Crystal record: Ru3Cu2Co7 (P3m1)

Ru3Cu2Co7 was built from Ru3Rh2Co7 (P3m1; itself made from Co by substitution) by replacing Rh by Al, then replacing Al by Cu.

Method
Quantum ESPRESSO relaxed the cell in PBEsol, with GBRV 1.5 ultrasoft PBEsol pseudopotentials, cutoffs of 50 Ry for the orbitals and 400 Ry for the density, and Gaussian smearing of 0.1 eV. That geometry also served for r2SCAN (VASP). A copy was also relaxed with the machine-learned potential PET-OMat-S.

Computing times, on virtual CPUs of a shared Intel Xeon server
Method | k-points | One run
PBEsol (Quantum ESPRESSO) | 14×14×2 | 6.8 min on 16 CPUs
r2SCAN (VASP) | 14×14×2 | not given
PET-OMat-S | n/a | under 1 s on 1 CPU
One run is the wall time to compute the 12-atom cell from scratch, at fixed geometry with those k-points, plus any analysis of its bands, orbitals and charges, which differs between methods.

The spins were started parallel, and another order may lie lower.

Structure
data_Ru3Cu2Co7
_symmetry_space_group_name_H-M 'P3m1'
_symmetry_Int_Tables_number 156
_cell_length_a 2.562
_cell_length_b 2.562
_cell_length_c 24.149
_cell_angle_alpha 90
_cell_angle_beta 90
_cell_angle_gamma 120
loop_
_atom_site_label
_atom_site_fract_x
_atom_site_fract_y
_atom_site_fract_z
Co1 0.6667 0.3333 0.126
Co2 0.6667 0.3333 0.2922
Co3 0.6667 0.3333 0.4607
Co4 0.3333 0.6667 0.539
Co5 0.6667 0.3333 0.6195
Co6 0.3333 0.6667 0.8795
Co7 0.6667 0.3333 0.9576
Ru1 0.3333 0.6667 0.2091
Ru2 0.3333 0.6667 0.7048
Ru3 0.6667 0.3333 0.7932
Cu1 0.3333 0.6667 0.0419
Cu2 0.3333 0.6667 0.3764

Properties
Property | PBEsol | PET-OMat-S | r2SCAN
Formation energy (eV/atom) | 0.146 | 0.136 | n/a
Spin moment per atom (μB) | 0.85 | n/a | 1.01
Volume per atom (Å³) | 11.44 | 11.96 | n/a
Bulk modulus (GPa) | n/a | 185 | n/a

It has no band gap in PBEsol, and the states at the Fermi level are mainly Co d and Ru d.

Stability
At 0 K, PET-OMat-S finds no imaginary vibration at the zone centre. In PBEsol it is unstable against its elements.